Relaxed structures: AgFeAs

Films of AgFeAs with (001) faces were cut to different thicknesses. Each has the bulk's composition, and bare surfaces. Indices refer to the conventional cell of the ordered crystal (P4/nmm). The in-plane lattice was held at the bulk's, and all atoms relaxed.

AgFeAs (P4/nmm), relaxed in PBE (GPAW):
{"group": "P4/nmm", "origin": 2, "cell": {"a": 3.912, "c": 6.117}, "sites": [["Ag", "2c", 0.25, 0.25, 0.3534], ["As", "2c", 0.25, 0.25, 0.7849], ["Fe", "2a", 0.25, 0.75, 0]]}

The (001) surface of AgFeAs (P4/nmm), 6.1 Å film, relaxed in PBE (GPAW) (doubtful):
6
Lattice="3.9112 0 0 0 3.9112 0 0 0 17.3352" pbc="T T F"
Ag 1.956 0 6.72
As 0 1.956 7.262
Fe 0 0 8.668
Fe 1.956 1.956 8.668
As 1.956 0 10.074
Ag 0 1.956 10.615

The (001) surface of AgFeAs (P4/nmm), 12.2 Å film, relaxed in PBE (GPAW) (doubtful):
12
Lattice="3.9112 0 0 0 3.9112 0 0 0 23.4487" pbc="T T F"
Ag 1.956 0 6.703
As 0 1.956 7.265
Fe 0 0 8.661
Fe 1.956 1.956 8.661
As 1.956 0 9.99
Ag 0 1.956 10.812
Ag 1.956 0 12.637
As 0 1.956 13.459
Fe 0 0 14.788
Fe 1.956 1.956 14.788
As 1.956 0 16.183
Ag 0 1.956 16.745

The (001) surface of AgFeAs (P4/nmm), 18.3 Å film, relaxed in PBE (GPAW) (doubtful):
18
Lattice="3.9112 0 0 0 3.9112 0 0 0 29.5621" pbc="T T F"
Ag 1.956 0 6.698
As 0 1.956 7.261
Fe 0 0 8.656
Fe 1.956 1.956 8.656
As 1.956 0 9.983
Ag 0 1.956 10.815
Ag 1.956 0 12.625
As 0 1.956 13.462
Fe 0 0 14.781
Fe 1.956 1.956 14.781
As 1.956 0 16.1
Ag 0 1.956 16.937
Ag 1.956 0 18.748
As 0 1.956 19.579
Fe 0 0 20.906
Fe 1.956 1.956 20.906
As 1.956 0 22.301
Ag 0 1.956 22.864
